Relaxed structures: KSb2

One point defect at a time was put into KSb2: K vacancy; O interstitial. The perfect cell has 24 atoms. Its lattice was held, and the atoms relaxed.

KSb2 (Fd-3m), relaxed in PBEsol (VASP):
{"group": "Fd-3m", "origin": 2, "cell": {"a": 9.104}, "sites": [["K", "8a", 0.125, 0.125, 0.125], ["Sb", "16d", 0, 0, 0.5]]}

A neutral K vacancy in KSb2 (Fd-3m), 24-atom cell, relaxed in PBEsol (VASP) (doubtful: the cell's symmetry or starting geometry may have kept it from a lower structure):
{"group": "P-43m", "cell": {"a": 9.104}, "sites": [["K", "3c", 0, 0.5, 0.5], ["K", "4e", 0.2424, 0.2424, 0.2424], ["Sb", "4e", 0.3747, 0.3747, 0.6253], ["Sb", "12i", 0.1267, 0.1267, 0.6306]]}

A neutral O interstitial in KSb2 (Fd-3m), 24-atom cell, relaxed in PBEsol (VASP) (doubtful: the cell's symmetry or starting geometry may have kept it from a lower structure):
25
Lattice="0 9.1038 0 0 0 9.1038 9.1038 0 0" pbc="T T T"
K 9.079 9.079 0.009
Sb 5.699 1.075 1.155
Sb 7.975 3.353 1.155
Sb 1.075 5.699 1.155
Sb 3.353 7.975 1.155
K 2.424 2.424 2.21
K 6.629 6.629 2.21
O 4.517 4.517 2.32
Sb 8.018 1.033 3.407
Sb 5.765 3.284 3.439
Sb 3.284 5.765 3.439
Sb 1.033 8.018 3.407
K 9.077 4.526 4.54
K 4.526 9.077 4.54
Sb 1.13 1.13 5.711
Sb 3.388 3.388 5.665
Sb 5.662 5.662 5.663
Sb 7.921 7.921 5.711
K 6.835 2.217 6.868
K 2.217 6.835 6.868
Sb 3.414 1.122 7.951
Sb 1.122 3.414 7.951
Sb 7.929 5.638 7.952
Sb 5.638 7.929 7.952
K 4.526 4.526 8.898
